Monoclinic Sc8Te7Se5 from first principles

Sc8Te7Se5 was derived from Sb2Se3 (Pnma) by replacing Sb by Sc, then replacing 58.3% of the Se by Te in an ordered pattern.

We optimised the atoms and lattice with plane-wave r2SCAN in VASP, keeping the symmetry. We then ran the hybrid HSE06 (VASP) on the result.

Computing times, on virtual CPUs of a shared Intel Xeon server
Method | k-points | One run
r2SCAN (VASP) | 2×6×2 | 3.2 min on 6 CPUs
MGGAC (VASP) | 2×6×2 | 7.1 min on 2 CPUs
r2SCAN0 (VASP) | 1×3×1 | 5.5 min on 4 CPUs
HSE06 (VASP) | 1×3×1 | 4.9 min on 4 CPUs
One run is the wall time to compute the 20-atom cell from scratch, at fixed geometry with those k-points, plus any analysis of its bands, orbitals and charges, which differs between methods.

Spin-orbit coupling is left out of the properties listed below, though the crystal holds Te.

Property | Method and value
Band gap (eV) | r2SCAN gives 0.29, HSE06 gives 0.68
Formation energy (eV/atom) | r2SCAN gives −1.497
Volume per atom (Å³) | r2SCAN gives 24.62

The r2SCAN gap is so narrow that the bands may be crossed or inverted. r2SCAN0 typically makes a semiconductor's gap 0.7 eV too wide. The hybrid r2SCAN0 in the program VASP disagrees on the band gap, giving 1.50 eV. PBEsol in the program GPAW disagrees on the band gap, giving 0.00 eV. r2SCAN in the program GPAW has no result, as it didn't converge within the allowed steps.

At 0 K, the machine-learned potential PET-MAD-S 1.6 finds no imaginary vibration in a supercell of 80 atoms.

The crystal is monoclinic (Pm). Its primitive cell in POSCAR format:
Sc8Te7Se5
1.0
11.2427 0 0.0086
0 3.9336 0
0.0087 0 11.133
Te Se Sc
7 5 8
Direct
0.038 0.25 0.6263
0.5476 0.25 0.8782
0.2191 0.25 0.3049
0.7758 0.75 0.6864
0.7223 0.25 0.1906
0.3775 0.25 0.5554
0.1194 0.75 0.0593
0.9505 0.75 0.3724
0.4586 0.75 0.1318
0.2828 0.75 0.8234
0.6117 0.75 0.4436
0.8901 0.25 0.9485
0.9768 0.25 0.1945
0.0219 0.75 0.8207
0.5167 0.75 0.6848
0.4851 0.25 0.3073
0.3148 0.25 0.0021
0.7103 0.75 0.991
0.1844 0.75 0.4958
0.7967 0.25 0.483